Tetragonal BaSrAl7Ge from first principles

The starting structure is that of Sr2Al7Ge (P4mm), with half of the Sr replaced by Ba in one ordered arrangement.

Method
Structure relaxed by PBE in the program Quantum ESPRESSO. Relaxed separately: the machine-learned potential PET-OMat-S.

Computing times, on virtual CPUs of a shared server
Method | k-points | One run
PBE (Quantum ESPRESSO) | 8×8×3 | 98 s on 4 CPUs
rSCAN (VASP) | 8×8×3 | not given
PET-OMat-S | n/a | under 1 s on 1 CPU
One run is the wall time to compute the 10-atom cell from scratch, at fixed geometry with those k-points, plus any analysis of its bands, orbitals and charges, which differs between methods.

The density of states is a broadened average over interpolated bands, and can be 20% or more from the value at the Fermi level itself.

Structure
The crystal is tetragonal (P4mm). Its primitive cell in JSON:
{"lattice_angstrom": [[0.0, -4.5629, 0.0], [-4.5629, 0.0, 0.0], [0.0, 0.0, -10.9828]], "species": ["Al", "Al", "Al", "Al", "Al", "Al", "Al", "Ge", "Sr", "Ba"], "fractional": [[0.5, 0.0, 0.7542], [0.0, 0.5, 0.2452], [0.0, 0.5, 0.7542], [0.5, 0.0, 0.2452], [0.0, 0.0, 0.3786], [0.0, 0.0, 0.626], [0.5, 0.5, 0.1157], [0.5, 0.5, 0.8826], [0.0, 0.0, 0.9999], [0.5, 0.5, 0.4985]]}

Stability
At 0 K, PET-OMat-S finds no imaginary vibration in a supercell of 40 atoms.

Properties
Formation energy (eV/atom): PBE gives −0.261, PET-OMat-S gives −0.261
Volume per atom (Å³): PBE gives 22.87, PET-OMat-S gives 22.87
Bulk modulus (GPa): PET-OMat-S gives 53
Density of states at E_F (states/eV per atom): PBE gives 0.34

It has no band gap in PBE.